Relaxed structures: Y2AsPO8

In Y2AsPO8, every O atom was replaced by S or Se. Each began in the structure of Y2AsPO8, and the atoms and the lattice relaxed within its symmetry.

Y2AsPO8 (I-4m2), relaxed in LAK (VASP):
{"group": "I-4m2", "cell": {"a": 7.02, "c": 6.216}, "sites": [["As", "2b", 0, 0, 0.5], ["O", "8i", 0, 0.183, 0.3224], ["O", "8i", 0, 0.3277, 0.9052], ["P", "2d", 0, 0.5, 0.75], ["Y", "2a", 0, 0, 0], ["Y", "2c", 0, 0.5, 0.25]]}

Y2AsPO8 (I-4m2), relaxed in vdW-DF-cx (SIESTA):
{"group": "I-4m2", "cell": {"a": 6.992, "c": 6.191}, "sites": [["As", "2b", 0, 0, 0.5], ["O", "8i", 0, 0.1851, 0.3176], ["O", "8i", 0, 0.3249, 0.91], ["P", "2d", 0, 0.5, 0.75], ["Y", "2a", 0, 0, 0], ["Y", "2c", 0, 0.5, 0.25]]}

Y2AsPS8 (I-4m2), unstable to distortion according to a learned potential, relaxed in LAK (VASP):
{"group": "I-4m2", "cell": {"a": 9.007, "c": 7.328}, "sites": [["As", "2b", 0, 0, 0.5], ["P", "2c", 0, 0.5, 0.25], ["S", "8i", 0, 0.1811, 0.6964], ["S", "8i", 0, 0.3274, 0.0687], ["Y", "2a", 0, 0, 0], ["Y", "2d", 0, 0.5, 0.75]]}

Y2AsPS8 (I-4m2), unstable to distortion according to a learned potential, relaxed in vdW-DF-cx (SIESTA):
{"group": "I-4m2", "cell": {"a": 8.864, "c": 7.335}, "sites": [["As", "2b", 0, 0, 0.5], ["P", "2d", 0, 0.5, 0.75], ["S", "8i", 0, 0.1868, 0.294], ["S", "8i", 0, 0.3222, 0.9386], ["Y", "2a", 0, 0, 0], ["Y", "2c", 0, 0.5, 0.25]]}

Y2AsPSe8 (I-4m2), unstable to distortion according to a learned potential, relaxed in LAK (VASP):
{"group": "I-4m2", "cell": {"a": 9.564, "c": 7.73}, "sites": [["As", "2b", 0, 0, 0.5], ["P", "2c", 0, 0.5, 0.25], ["Se", "8i", 0, 0.1832, 0.7033], ["Se", "8i", 0, 0.3247, 0.0608], ["Y", "2a", 0, 0, 0], ["Y", "2d", 0, 0.5, 0.75]]}

Y2AsPSe8 (I-4m2), unstable to distortion according to a learned potential, relaxed in vdW-DF-cx (SIESTA):
{"group": "I-4m2", "cell": {"a": 9.364, "c": 7.827}, "sites": [["As", "2b", 0, 0, 0.5], ["P", "2d", 0, 0.5, 0.75], ["Se", "8i", 0, 0.1902, 0.286], ["Se", "8i", 0, 0.3182, 0.9477], ["Y", "2a", 0, 0, 0], ["Y", "2c", 0, 0.5, 0.25]]}
